Relaxed structures: Li2MnO2

The amount of N in Li2MnO2 was varied, by putting it in place of one O atom in cells of 30, 15 and 10 atoms. In each cell the atoms and the lattice relaxed.

N substituting for O in Li2MnO2 (P-3m1), 8.33% N, spin-polarized, relaxed in PBEsol (Quantum ESPRESSO):
{"group": "P31m", "cell": {"a": 5.471, "c": 10.449}, "sites": [["Li", "1a", 0, 0, 0.3156], ["Li", "1a", 0, 0, 0.821], ["Li", "2b", "1/3", "2/3", 0.3171], ["Li", "2b", "1/3", "2/3", 0.8181], ["Li", "3c", 0, 0.3351, 0.1831], ["Li", "3c", 0, 0.3351, 0.6848], ["Mn", "3c", 0, 0.6675, 0.5006], ["Mn", "3c", 0, 0.6735, 0.0033], ["N", "1a", 0, 0, 0.0994], ["O", "1a", 0, 0, 0.6257], ["O", "2b", "1/3", "2/3", 0.1213], ["O", "2b", "1/3", "2/3", 0.6219], ["O", "3c", 0, 0.3325, 0.3769], ["O", "3c", 0, 0.3465, 0.8784]]}

N substituting for O in Li2MnO2 (P-3m1), 16.7% N, spin-polarized, relaxed in PBEsol (Quantum ESPRESSO):
{"group": "P31m", "cell": {"a": 5.458, "c": 5.209}, "sites": [["Li", "1a", 0, 0, 0.6366], ["Li", "2b", "1/3", "2/3", 0.6375], ["Li", "3c", 0, 0.338, 0.3685], ["Mn", "3c", 0, 0.6761, 0.0077], ["N", "1a", 0, 0, 0.208], ["O", "2b", "1/3", "2/3", 0.2411], ["O", "3c", 0, 0.3443, 0.7566]]}

N substituting for O in Li2MnO2 (P-3m1), 25% N, spin-polarized, relaxed in PBEsol (Quantum ESPRESSO):
10
Lattice="0 2.7094 1.5643 0 -2.7094 1.5643 10.516 0 0" pbc="T T T"
Mn 0.102 0 0
Mn 5.284 0 0
N 1.02 -0.903 1.564
Li 3.357 -0.903 1.564
O 6.546 -0.903 1.564
Li 8.669 -0.903 1.564
Li 1.936 0.903 1.564
O 3.947 0.903 1.564
Li 7.229 0.903 1.564
O 9.232 0.903 1.564
